Relaxed structures: PdCoO2

Biaxial strain was applied to PdCoO2 in the (10-10) plane. Positive strain is tensile. The atoms and the rest of the lattice relaxed, so that the only stress is the imposed one.

PdCoO2 (R-3m), relaxed in HSEsol+SOC (our DFT code):
{"group": "R-3m", "cell": {"a": 2.797, "c": 17.473}, "sites": [["Co", "3a", 0, 0, 0], ["O", "6c", 0, 0, 0.3875], ["Pd", "3b", 0, 0, 0.5]]}

PdCoO2 (R-3m), relaxed in optB88-vdW (CP2K):
{"group": "R-3m", "cell": {"a": 2.855, "c": 17.963}, "sites": [["Co", "3a", 0, 0, 0], ["O", "6c", 0, 0, 0.3873], ["Pd", "3b", 0, 0, 0.5]]}

PdCoO2 (R-3m), -1.6% biaxial strain in the (10-10) plane, relaxed in r2SCAN (our DFT code):
{"group": "C2/m", "cell": {"a": 4.959, "b": 2.78, "c": 6.057, "beta": 105.95}, "sites": [["Co", "2a", 0, 0, 0], ["O", "4i", 0.115, 0.5, 0.8384], ["Pd", "2d", 0, 0.5, 0.5]]}

PdCoO2 (R-3m), -1.6% biaxial strain in the (10-10) plane, relaxed in PBEsol (our DFT code):
{"group": "C2/m", "cell": {"a": 4.947, "b": 2.77, "c": 6.017, "beta": 106.03}, "sites": [["Co", "2a", 0, 0, 0], ["O", "4i", 0.1151, 0.5, 0.8384], ["Pd", "2d", 0, 0.5, 0.5]]}

PdCoO2 (R-3m), -1.6% biaxial strain in the (10-10) plane, relaxed in r2SCAN+SOC (our DFT code):
{"group": "C2/m", "cell": {"a": 4.959, "b": 2.781, "c": 6.057, "beta": 105.95}, "sites": [["Co", "2a", 0, 0, 0], ["O", "4i", 0.115, 0.5, 0.8384], ["Pd", "2d", 0, 0.5, 0.5]]}

PdCoO2 (R-3m), -1.6% biaxial strain in the (10-10) plane, relaxed in HSEsol+SOC (our DFT code):
{"group": "C2/m", "cell": {"a": 4.902, "b": 2.752, "c": 5.964, "beta": 106.04}, "sites": [["Co", "2a", 0, 0, 0], ["O", "4i", 0.1149, 0.5, 0.8381], ["Pd", "2d", 0, 0.5, 0.5]]}

PdCoO2 (R-3m), -1.6% biaxial strain in the (10-10) plane, relaxed in optB88-vdW (CP2K):
{"group": "C2/m", "cell": {"a": 5.009, "b": 2.809, "c": 6.129, "beta": 106.0}, "sites": [["Co", "2a", 0, 0, 0], ["O", "4i", 0.1146, 0.5, 0.8385], ["Pd", "2d", 0, 0.5, 0.5]]}

PdCoO2 (R-3m), -0.8% biaxial strain in the (10-10) plane, relaxed in r2SCAN (our DFT code):
{"group": "C2/m", "cell": {"a": 4.927, "b": 2.803, "c": 6.098, "beta": 105.68}, "sites": [["Co", "2a", 0, 0, 0], ["O", "4i", 0.1138, 0.5, 0.8381], ["Pd", "2d", 0, 0.5, 0.5]]}

PdCoO2 (R-3m), -0.8% biaxial strain in the (10-10) plane, relaxed in PBEsol (our DFT code):
{"group": "C2/m", "cell": {"a": 4.911, "b": 2.792, "c": 6.058, "beta": 105.75}, "sites": [["Co", "2a", 0, 0, 0], ["O", "4i", 0.1138, 0.5, 0.8381], ["Pd", "2d", 0, 0.5, 0.5]]}

PdCoO2 (R-3m), -0.8% biaxial strain in the (10-10) plane, relaxed in r2SCAN+SOC (our DFT code):
{"group": "C2/m", "cell": {"a": 4.927, "b": 2.803, "c": 6.099, "beta": 105.68}, "sites": [["Co", "2a", 0, 0, 0], ["O", "4i", 0.1138, 0.5, 0.8381], ["Pd", "2d", 0, 0.5, 0.5]]}

PdCoO2 (R-3m), -0.8% biaxial strain in the (10-10) plane, relaxed in HSE06 (our DFT code):
{"group": "C2/m", "cell": {"a": 4.923, "b": 2.804, "c": 6.051, "beta": 105.8}, "sites": [["Co", "2a", 0, 0, 0], ["O", "4i", 0.1137, 0.5, 0.8381], ["Pd", "2d", 0, 0.5, 0.5]]}

PdCoO2 (R-3m), -0.8% biaxial strain in the (10-10) plane, relaxed in HSEsol+SOC (our DFT code):
{"group": "C2/m", "cell": {"a": 4.872, "b": 2.774, "c": 6.004, "beta": 105.77}, "sites": [["Co", "2a", 0, 0, 0], ["O", "4i", 0.1137, 0.5, 0.8378], ["Pd", "2d", 0, 0.5, 0.5]]}

PdCoO2 (R-3m), -0.8% biaxial strain in the (10-10) plane, relaxed in optB88-vdW (CP2K):
{"group": "C2/m", "cell": {"a": 4.977, "b": 2.832, "c": 6.17, "beta": 105.69}, "sites": [["Co", "2a", 0, 0, 0], ["O", "4i", 0.1137, 0.5, 0.8384], ["Pd", "2d", 0, 0.5, 0.5]]}

PdCoO2 (R-3m), +0.8% biaxial strain in the (10-10) plane, relaxed in r2SCAN (our DFT code):
{"group": "C2/m", "cell": {"a": 4.861, "b": 2.848, "c": 6.18, "beta": 105.14}, "sites": [["Co", "2a", 0, 0, 0], ["O", "4i", 0.1115, 0.5, 0.8377], ["Pd", "2d", 0, 0.5, 0.5]]}

PdCoO2 (R-3m), +0.8% biaxial strain in the (10-10) plane, relaxed in PBEsol (our DFT code):
{"group": "C2/m", "cell": {"a": 4.841, "b": 2.837, "c": 6.138, "beta": 105.17}, "sites": [["Co", "2a", 0, 0, 0], ["O", "4i", 0.1114, 0.5, 0.8375], ["Pd", "2d", 0, 0.5, 0.5]]}

PdCoO2 (R-3m), +0.8% biaxial strain in the (10-10) plane, relaxed in r2SCAN+SOC (our DFT code):
{"group": "C2/m", "cell": {"a": 4.863, "b": 2.848, "c": 6.181, "beta": 105.14}, "sites": [["Co", "2a", 0, 0, 0], ["O", "4i", 0.1115, 0.5, 0.8377], ["Pd", "2d", 0, 0.5, 0.5]]}

PdCoO2 (R-3m), +0.8% biaxial strain in the (10-10) plane, relaxed in HSE06 (our DFT code):
{"group": "C2/m", "cell": {"a": 4.87, "b": 2.849, "c": 6.134, "beta": 105.28}, "sites": [["Co", "2a", 0, 0, 0], ["O", "4i", 0.1116, 0.5, 0.8377], ["Pd", "2d", 0, 0.5, 0.5]]}

PdCoO2 (R-3m), +0.8% biaxial strain in the (10-10) plane, relaxed in HSEsol+SOC (our DFT code):
{"group": "C2/m", "cell": {"a": 4.817, "b": 2.819, "c": 6.084, "beta": 105.22}, "sites": [["Co", "2a", 0, 0, 0], ["O", "4i", 0.1114, 0.5, 0.8372], ["Pd", "2d", 0, 0.5, 0.5]]}

PdCoO2 (R-3m), +0.8% biaxial strain in the (10-10) plane, relaxed in optB88-vdW (CP2K):
{"group": "C2/m", "cell": {"a": 4.914, "b": 2.878, "c": 6.251, "beta": 105.08}, "sites": [["Co", "2a", 0, 0, 0], ["O", "4i", 0.1119, 0.5, 0.8381], ["Pd", "2d", 0, 0.5, 0.5]]}

PdCoO2 (R-3m), +1.6% biaxial strain in the (10-10) plane, relaxed in r2SCAN (our DFT code):
{"group": "C2/m", "cell": {"a": 4.831, "b": 2.871, "c": 6.222, "beta": 104.87}, "sites": [["Co", "2a", 0, 0, 0], ["O", "4i", 0.1104, 0.5, 0.8376], ["Pd", "2d", 0, 0.5, 0.5]]}

PdCoO2 (R-3m), +1.6% biaxial strain in the (10-10) plane, relaxed in PBEsol (our DFT code):
{"group": "C2/m", "cell": {"a": 4.807, "b": 2.86, "c": 6.179, "beta": 104.88}, "sites": [["Co", "2a", 0, 0, 0], ["O", "4i", 0.1103, 0.5, 0.8373], ["Pd", "2d", 0, 0.5, 0.5]]}

PdCoO2 (R-3m), +1.6% biaxial strain in the (10-10) plane, relaxed in r2SCAN+SOC (our DFT code):
{"group": "C2/m", "cell": {"a": 4.832, "b": 2.871, "c": 6.222, "beta": 104.87}, "sites": [["Co", "2a", 0, 0, 0], ["O", "4i", 0.1105, 0.5, 0.8376], ["Pd", "2d", 0, 0.5, 0.5]]}

PdCoO2 (R-3m), +1.6% biaxial strain in the (10-10) plane, relaxed in optB88-vdW (CP2K):
{"group": "C2/m", "cell": {"a": 4.884, "b": 2.901, "c": 6.294, "beta": 104.86}, "sites": [["Co", "2a", 0, 0, 0], ["O", "4i", 0.1107, 0.5, 0.8382], ["Pd", "2d", 0, 0.5, 0.5]]}

PdCoO2 (R-3m), +1.6% biaxial strain in the (10-10) plane, other dimensions held, relaxed in r2SCAN (our DFT code):
{"group": "C2/m", "cell": {"a": 4.894, "b": 2.871, "c": 6.23, "beta": 105.18}, "sites": [["Co", "2a", 0, 0, 0], ["O", "4i", 0.1115, 0.5, 0.8384], ["Pd", "2d", 0, 0.5, 0.5]]}

PdCoO2 (R-3m), +1.6% biaxial strain in the (10-10) plane, other dimensions held, relaxed in PBEsol (our DFT code):
{"group": "C2/m", "cell": {"a": 4.875, "b": 2.86, "c": 6.189, "beta": 105.22}, "sites": [["Co", "2a", 0, 0, 0], ["O", "4i", 0.1115, 0.5, 0.8381], ["Pd", "2d", 0, 0.5, 0.5]]}

PdCoO2 (R-3m), +1.6% biaxial strain in the (10-10) plane, other dimensions held, relaxed in r2SCAN+SOC (our DFT code):
{"group": "C2/m", "cell": {"a": 4.895, "b": 2.871, "c": 6.231, "beta": 105.18}, "sites": [["Co", "2a", 0, 0, 0], ["O", "4i", 0.1115, 0.5, 0.8384], ["Pd", "2d", 0, 0.5, 0.5]]}

PdCoO2 (R-3m), +1.6% biaxial strain in the (10-10) plane, other dimensions held, relaxed in HSE06 (our DFT code):
{"group": "C2/m", "cell": {"a": 4.895, "b": 2.872, "c": 6.183, "beta": 105.3}, "sites": [["Co", "2a", 0, 0, 0], ["O", "4i", 0.1114, 0.5, 0.8381], ["Pd", "2d", 0, 0.5, 0.5]]}

PdCoO2 (R-3m), +1.6% biaxial strain in the (10-10) plane, other dimensions held, relaxed in HSEsol+SOC (our DFT code):
{"group": "C2/m", "cell": {"a": 4.844, "b": 2.841, "c": 6.134, "beta": 105.26}, "sites": [["Co", "2a", 0, 0, 0], ["O", "4i", 0.1112, 0.5, 0.8377], ["Pd", "2d", 0, 0.5, 0.5]]}

PdCoO2 (R-3m), +1.6% biaxial strain in the (10-10) plane, other dimensions held, relaxed in optB88-vdW (CP2K):
{"group": "C2/m", "cell": {"a": 4.945, "b": 2.901, "c": 6.303, "beta": 105.16}, "sites": [["Co", "2a", 0, 0, 0], ["O", "4i", 0.1116, 0.5, 0.8388], ["Pd", "2d", 0, 0.5, 0.5]]}
